RbFe4SbO7 (P63mc)

The starting structure is that of KZn4SbO7 (P63mc), with Zn replaced by Fe, and K replaced by Rb.

Method
VASP relaxed the atoms and the lattice in PBE+U, with PBE PAW potentials (O, Fe_pv, Rb_sv, Sb), a 520 eV cutoff, Gaussian smearing of 0.05 eV, U = 5.3 eV on Fe d and 4×4×2 k-points along the computed cell's own vectors. r2SCAN was run once at that geometry, with no U, from the same starting spins. The spins are collinear and spin–orbit coupling is left out, so no moment has an orbital part. An atom's moment is the part within a sphere round it, so the atoms' moments needn't add up to the cell's. In a test, such moments on V to Ni lay typically 0.2 to 0.4 μB from measured ordered moments. In a test, a search of spin orders like the one below ended with antiparallel spins for three in four known antiferromagnets, and with parallel ones for seven in eight ferromagnets.

Computing times, on virtual CPUs of a shared Intel Xeon server
Method | k-points | Work | Runs | Total CPU time
PBE+U (VASP) | 4×4×2 | 1 cell of 26 atoms, relaxed | 10 | 9 h
r2SCAN (VASP) | 4×4×2 | 1 cell of 26 atoms, fixed geometry | 1 | 55 min
A total includes any relaxation, mostly from another method's geometry, and further runs for band edges, spin states, other properties or references, whose cells and meshes can differ.

The PBE+U formation energy is against the pure elements, each relaxed by the same method but with no U on Fe. It includes the fitted corrections of Wang et al. (2021) that the Materials Project uses: −0.687 eV for each O and −2.256 eV for each Fe. In a test on known compounds, such values lay typically 0.05 eV per atom from measured enthalpies, and over 0.18 in one case of ten. It doesn't show whether the crystal is stable against other compounds.

Structure
The crystal is hexagonal (P63mc). Its 26-atom cell in extended XYZ format, in Å:
26
Lattice="6.2985 0 0 -3.1493 5.4547 0 0 0 10.4554" pbc="T T T"
O 0 0 5.783
O 0 0 0.555
O 1.695 0.979 8.475
O 3.149 3.497 8.475
O 4.603 0.979 8.475
O 1.454 4.476 3.247
O 0 1.958 3.247
O -1.454 4.476 3.247
O 4.617 2.666 6.134
O 3.149 0.124 6.134
O 1.682 2.666 6.134
O -1.468 2.789 0.906
O 0 5.331 0.906
O 1.468 2.789 0.906
Fe 0 0 7.849
Fe 0 0 2.622
Fe -1.489 4.496 5.253
Fe 1.489 4.496 5.253
Fe 0 1.917 5.253
Fe 4.638 0.959 0.026
Fe 1.66 0.959 0.026
Fe 3.149 3.538 0.026
Rb 3.149 1.818 3.372
Rb 0 3.636 8.6
Sb 3.149 1.818 7.267
Sb 0 3.636 2.039

Spin moments in μB, in the same order of atoms:
PBE+U: −0.08 0.08 0.06 0.06 0.06 −0.06 −0.06 −0.06 −0.06 −0.06 −0.06 0.06 0.06 0.06 3.74 −3.74 −3.69 −3.69 −3.69 3.69 3.69 3.69 0.00 0.00 0.02 −0.02
r2SCAN: 0.14 −0.14 −0.13 −0.13 −0.13 0.13 0.13 0.13 0.15 0.15 0.15 −0.15 −0.15 −0.15 −3.58 3.58 3.65 3.65 3.65 −3.65 −3.65 −3.65 0.00 0.00 0.01 −0.01

Results
Property | Method and value
Net spin moment of the 26-atom cell | PBE+U gives 0.00 μB, r2SCAN gives 0.01 μB
Formation energy | PBE+U gives −1.616 eV/atom
Volume | PBE+U gives 13.82 Å³ per atom

In PBE+U the state given has antiparallel spins that cancel, and a gap at the computed k-points. Its spins started with sizes of 5 μB on Fe. The crystal was first relaxed from a start with parallel spins, and two other patterns of signs were then tried at that geometry. The lower lay 8 meV per atom of Fe below the first state, so it was relaxed in its turn and is the one given. The first had parallel spins, with a net moment of 32.06 μB for this cell. So small a difference leaves the true order open. The relaxation kept the symmetry of the atoms and their starting spins. Any distortions of under 0.02 Å were then averaged out.